Relaxed structures: TlInSe2

In TlInSe2, a fraction x of the In atoms was replaced by Al. Every composition used one cell of 8 atoms with 2 of these sites, and the atoms and the lattice relaxed.

TlInSe2 (I4/mcm), relaxed in rev-vdW-DF2 (CP2K):
{"group": "I4/mcm", "cell": {"a": 8.145, "c": 6.957}, "sites": [["In", "4b", 0, 0.5, 0.25], ["Se", "8h", 0.1751, 0.3249, 0], ["Tl", "4a", 0, 0, 0.25]]}

Tl2AlInSe4 (I-42m), relaxed in rev-vdW-DF2 (CP2K):
{"group": "I-42m", "cell": {"a": 8.142, "c": 6.714}, "sites": [["Al", "2a", 0, 0, 0], ["In", "2b", 0, 0, 0.5], ["Se", "8i", 0.1666, 0.1666, 0.7729], ["Tl", "4c", 0, 0.5, 0]]}

TlAlSe2 (I4/mcm), unstable to distortion according to a learned potential, relaxed in r2SCAN (VASP):
{"group": "I4/mcm", "cell": {"a": 8.174, "c": 6.372}, "sites": [["Al", "4b", 0, 0.5, 0.25], ["Se", "8h", 0.1571, 0.3429, 0.5], ["Tl", "4a", 0, 0, 0.25]]}

TlAlSe2 (I4/mcm), unstable to distortion according to a learned potential, relaxed in rev-vdW-DF2 (CP2K):
{"group": "I4/mcm", "cell": {"a": 8.141, "c": 6.432}, "sites": [["Al", "4b", 0, 0.5, 0.25], ["Se", "8h", 0.1598, 0.3402, 0.5], ["Tl", "4a", 0, 0, 0.25]]}
